Ti3PtSi4 (Pm)

The starting structure is that of TiSi (Pnma), with 1/4 of the Ti replaced by Pt in one ordered arrangement.

Method
PBEsol: plane-wave DFT, gave the structure
MACE-MPA-0: machine-learned potential, relaxed for itself
r2SCAN: meta-GGA DFT, at the PBEsol geometry

Computing times, on virtual CPUs of a shared Intel Xeon (Granite Rapids) server
Method | k-points | One run
PBEsol | 8×11×6 | 3.2 min on 1 CPU
r2SCAN | 8×11×6 | 4.2 min on 1 CPU
MACE-MPA-0 | n/a | under 1 s on 1 CPU
One run is the wall time to compute the 8-atom cell from scratch, at fixed geometry with those k-points, plus any analysis of its bands, orbitals and charges, which differs between methods.

The density of states is a broadened average over interpolated bands, and can be 20% or more from the value at the Fermi level itself.

Structure
{"space_group": "Pm (No. 6)", "abc_angstrom": [4.922, 3.716, 6.332], "angles": [90, 91.59, 90], "sites": [["Si", "1b", 0.8578, 0.5, 0.4501], ["Si", "1a", 0.1483, 0, 0.5553], ["Si", "1a", 0.3497, 0, 0.0359], ["Si", "1b", 0.6439, 0.5, 0.9484], ["Ti", "1b", 0.378, 0.5, 0.3147], ["Ti", "1a", 0.6436, 0, 0.6739], ["Ti", "1a", 0.8619, 0, 0.1783], ["Pt", "1b", 0.1168, 0.5, 0.8435]]}

Stability
At 0 K, MACE-MPA-0 finds no imaginary vibration in a supercell of 64 atoms.

Properties
Method | Formation energy (eV/atom) | Volume per atom (Å³) | Bulk modulus (GPa) | Density of states at E_F (states/eV per atom)
PBEsol | −0.664 | 14.47 | n/a | 0.63
MACE-MPA-0 | −0.615 | 14.62 | 131 | n/a
r2SCAN | n/a | n/a | n/a | 0.57

It has no band gap in PBEsol, and the states at the Fermi level are mainly Ti d.